Computed properties of Na6GeSe (P-6m2)

Na6GeSe was modelled from Na6CTe (P-6m2; itself made from Na3Sb by substitution) by replacing Te by Se, then replacing C by Ge.

How was it computed?
The geometry is from PBEsol (Quantum ESPRESSO, 40 Ry cutoff) under symmetry constraints. Values from the machine-learned potential MACE-MPA-0 follow a separate relaxation.

Computing times, on virtual CPUs of a shared server
Method | k-points | One run
PBEsol (Quantum ESPRESSO) | 10×10×5 | 1.7 min on 4 CPUs
SCAN (VASP) | 10×10×5 | not given
MACE-MPA-0 | n/a | under 1 s on 1 CPU
One run is the wall time to compute the 8-atom cell from scratch, at fixed geometry with those k-points, plus any analysis of its bands, orbitals and charges, which differs between methods.

The density of states is a broadened average over interpolated bands, and can be 20% or more from the value at the Fermi level itself.

What does the calculation predict?
Formation energy (eV/atom): PBEsol gives −0.353, MACE-MPA-0 gives −0.375
Volume per atom (Å³): PBEsol gives 26.45, MACE-MPA-0 gives 27.14
Bulk modulus (GPa): MACE-MPA-0 gives 15
Density of states at E_F (states/eV per atom): PBEsol gives 0.28

It has no band gap in PBEsol, and the states at the Fermi level are mainly Ge p.

What is known of its stability?
At 0 K, MACE-MPA-0 finds it unstable, with imaginary vibration in a supercell of 32 atoms (down to 27i cm⁻¹).

Where are the atoms?
data_Na6GeSe
_symmetry_space_group_name_H-M 'P-6m2'
_symmetry_Int_Tables_number 187
_cell_length_a 5.157
_cell_length_b 5.157
_cell_length_c 9.189
_cell_angle_alpha 90
_cell_angle_beta 90
_cell_angle_gamma 120
loop_
_atom_site_label
_atom_site_fract_x
_atom_site_fract_y
_atom_site_fract_z
Ge1 0.6667 0.3333 0.5
Na1 0.3333 0.6667 0.3386
Na2 0.6667 0.3333 0.1854
Na3 0 0 0
Na4 0 0 0.5
Se1 0.3333 0.6667 0